Relaxed structures: Sr2NbN3

Films of Sr2NbN3 with (001) faces were cut to different thicknesses. Each has the bulk's composition, and bare surfaces. The in-plane lattice was held at the bulk's, and all atoms relaxed.

The (001) surface of Sr2NbN3 (C2/c), 6.2 Å film, relaxed in HSE06:
12
Lattice="6.3656 0.0007 0 -2.8453 5.3029 0 0 0 18.2273" pbc="T T F"
N 4.896 0.417 6.65
Sr 2.867 3.406 6.915
N 0.726 2.639 7.669
Nb -0.671 1.342 8.023
Sr -0.018 5.042 7.98
N 4.118 2.042 9.114
N -2.678 5.226 9.114
Sr 1.486 2.241 10.247
Nb -1.958 3.742 10.204
N -0.106 4.189 10.558
Sr 4.563 0.246 11.313
N 3.194 3.589 11.577

The (001) surface of Sr2NbN3 (C2/c), 6.2 Å film, relaxed in PBEsol:
12
Lattice="6.321 0 0 -2.8259 5.2668 0 0 0 18.2273" pbc="T T F"
N 4.86 0.405 6.648
Sr 2.864 3.387 6.939
N 0.732 2.643 7.683
Nb -0.673 1.343 8.034
Sr -0.022 5.015 7.986
N 4.047 2.005 9.114
N -2.674 5.182 9.114
Sr 1.479 2.218 10.241
Nb -1.941 3.705 10.193
N -0.08 4.158 10.544
Sr 4.544 0.256 11.289
N 3.163 3.568 11.579

The (001) surface of Sr2NbN3 (C2/c), 6.2 Å film, relaxed in r2SCAN:
12
Lattice="6.3751 0.003 0 -2.8476 5.3072 0 0 0 18.2273" pbc="T T F"
N 4.898 0.421 6.636
Sr 2.882 3.406 6.905
N 0.736 2.647 7.671
Nb -0.674 1.345 8.021
Sr -0.019 5.052 7.978
N 4.112 2.039 9.114
N -2.685 5.227 9.114
Sr 1.491 2.238 10.249
Nb -1.96 3.742 10.206
N -0.096 4.197 10.557
Sr 4.571 0.258 11.322
N 3.198 3.589 11.591

The (001) surface of Sr2NbN3 (C2/c), 12.5 Å film, relaxed in HSE06:
24
Lattice="6.3656 0.0007 0 -2.8453 5.3029 0 0 0 24.4534" pbc="T T F"
N 4.928 0.416 6.596
Sr 2.888 3.385 6.902
N 0.757 2.639 7.703
Nb -0.606 1.298 7.979
Sr 0.046 5.05 8.016
N -2.661 5.104 9.021
N 4.211 1.945 9.109
Nb -1.952 3.656 10.144
Sr 1.398 2.158 10.459
N -0.192 4.196 10.664
Sr 4.736 0.35 11.292
N 3.335 3.461 11.666
N 0.464 1.323 12.787
Sr -0.937 4.434 13.162
N 3.991 0.589 13.789
Sr 2.401 2.626 13.995
Nb 5.75 1.128 14.31
N -0.413 2.839 15.344
N 3.614 4.983 15.432
Sr 0.908 5.037 16.437
Nb 4.405 3.486 16.474
N 3.042 2.146 16.75
Sr 0.911 1.399 17.552
N -1.129 4.369 17.858

The (001) surface of Sr2NbN3 (C2/c), 12.5 Å film, relaxed in PBEsol:
24
Lattice="6.321 0 0 -2.8259 5.2668 0 0 0 24.4534" pbc="T T F"
N 4.881 0.396 6.622
Sr 2.866 3.364 6.95
N 0.737 2.653 7.734
Nb -0.628 1.304 8.016
Sr 0.022 5.023 8.036
N 4.114 1.923 9.12
N -2.664 5.085 9.061
Nb -1.941 3.629 10.16
Sr 1.401 2.142 10.458
N -0.17 4.163 10.682
Sr 4.701 0.351 11.29
N 3.307 3.442 11.697
N 0.465 1.309 12.756
Sr -0.93 4.4 13.164
N 3.942 0.588 13.771
Sr 2.371 2.609 13.995
Nb 5.713 1.123 14.293
N -0.343 2.828 15.334
N 3.61 4.933 15.392
Nb 4.4 3.447 16.437
Sr 0.924 4.994 16.418
N 3.034 2.098 16.719
Sr 0.906 1.387 17.503
N -1.109 4.355 17.831

The (001) surface of Sr2NbN3 (C2/c), 12.5 Å film, relaxed in r2SCAN:
24
Lattice="6.3751 0.003 0 -2.8476 5.3072 0 0 0 24.4534" pbc="T T F"
N 4.925 0.417 6.579
Sr 2.895 3.384 6.889
N 0.757 2.648 7.696
Nb -0.619 1.305 7.973
Sr 0.036 5.059 8.004
N -2.677 5.118 9.028
N 4.192 1.952 9.096
Nb -1.957 3.662 10.143
Sr 1.409 2.157 10.448
N -0.183 4.205 10.658
Sr 4.739 0.359 11.285
N 3.342 3.463 11.68
N 0.465 1.328 12.774
Sr -0.932 4.431 13.168
N 3.99 0.585 13.795
Sr 2.398 2.634 14.006
Nb 5.763 1.129 14.31
N -0.385 2.838 15.357
N 3.636 4.979 15.425
Sr 0.922 5.039 16.449
Nb 4.425 3.486 16.48
N 3.049 2.142 16.758
Sr 0.911 1.407 17.564
N -1.119 4.374 17.874

The (001) surface of Sr2NbN3 (C2/c), 18.7 Å film, relaxed in HSE06:
36
Lattice="6.3656 0.0007 0 -2.8453 5.3029 0 0 0 30.6796" pbc="T T F"
N 4.919 0.401 6.578
Sr 2.88 3.373 6.884
N 0.746 2.628 7.673
Nb -0.619 1.292 7.959
Sr 0.035 5.036 7.989
N -2.68 5.107 9.019
N 4.197 1.951 9.08
Nb -1.961 3.654 10.131
Sr 1.397 2.145 10.428
N -0.196 4.188 10.638
Sr 4.727 0.348 11.252
N 3.329 3.444 11.654
N 0.468 1.306 12.734
Sr -0.896 4.396 13.156
N 3.995 0.582 13.769
Sr 2.394 2.609 13.971
Nb 5.771 1.056 14.26
N -0.366 2.717 15.34
N 3.691 4.893 15.34
Nb 4.489 3.446 16.42
Sr 1.071 5.076 16.708
N 3.112 2.228 16.911
Sr 0.74 1.347 17.524
N -1.08 4.192 17.946
N 5.129 0.091 19.026
Sr 3.321 2.968 19.427
N 0.954 2.045 20.042
Sr 0.132 4.501 20.251
Nb -0.467 0.869 20.549
N 4.364 1.639 21.599
N -2.499 4.77 21.661
Sr 1.788 1.768 22.691
Nb -1.693 3.293 22.721
N 0.174 3.692 23.007
Sr 1.976 5.058 23.795
N 3.472 3.098 24.101

The (001) surface of Sr2NbN3 (C2/c), 18.7 Å film, relaxed in PBEsol:
36
Lattice="6.321 0 0 -2.8259 5.2668 0 0 0 30.6796" pbc="T T F"
N 4.873 0.396 6.624
Sr 2.859 3.366 6.951
N 0.729 2.654 7.726
Nb -0.638 1.309 8.016
Sr 0.013 5.022 8.032
N 4.104 1.936 9.117
N -2.678 5.095 9.072
Nb -1.952 3.637 10.167
Sr 1.397 2.141 10.452
N -0.176 4.165 10.68
Sr 4.691 0.36 11.276
N 3.296 3.441 11.704
N 0.47 1.297 12.731
Sr -0.893 4.378 13.176
N 3.941 0.607 13.769
Sr 2.361 2.606 13.992
Nb 5.729 1.065 14.271
N -0.301 2.732 15.34
N 3.658 4.856 15.34
Nb 4.471 3.411 16.408
Sr 1.066 5.019 16.688
N 3.1 2.174 16.91
Sr 0.743 1.328 17.503
N -1.071 4.167 17.949
N 5.104 0.07 18.976
Sr 3.309 2.936 19.403
N 0.962 2.044 20
Sr 0.146 4.474 20.228
Nb -0.46 0.856 20.512
N 4.298 1.576 21.563
N -2.472 4.711 21.608
Sr 1.781 1.727 22.647
Nb -1.673 3.237 22.664
N 0.204 3.633 22.953
Sr 1.975 5.014 23.728
N 3.44 3.067 24.056

The (001) surface of Sr2NbN3 (C2/c), 18.7 Å film, relaxed in r2SCAN:
36
Lattice="6.3751 0.003 0 -2.8476 5.3072 0 0 0 30.6796" pbc="T T F"
N 4.917 0.405 6.557
Sr 2.888 3.375 6.866
N 0.747 2.64 7.661
Nb -0.63 1.301 7.948
Sr 0.027 5.048 7.974
N -2.693 5.124 9.02
N 4.179 1.96 9.064
Nb 4.409 3.665 10.125
Sr 1.407 2.149 10.414
N -0.187 4.2 10.628
Sr 4.731 0.36 11.244
N 3.336 3.45 11.663
N 0.469 1.312 12.718
Sr -0.893 4.4 13.155
N 3.993 0.586 13.77
Sr 2.391 2.619 13.98
Nb 5.783 1.065 14.258
N -0.342 2.732 15.34
N 3.704 4.903 15.34
Nb 4.503 3.45 16.421
Sr 1.075 5.072 16.7
N 3.114 2.224 16.91
Sr 0.743 1.351 17.524
N -1.076 4.193 17.962
N 5.138 0.092 19.016
Sr 3.334 2.963 19.435
N 0.967 2.05 20.051
Sr 0.139 4.512 20.266
Nb 5.91 0.868 20.554
N 4.362 1.619 21.615
N -2.497 4.758 21.66
Sr 1.792 1.758 22.706
Nb -1.693 3.283 22.731
N 0.184 3.69 23.018
Sr 1.98 5.068 23.814
N 3.475 3.093 24.122
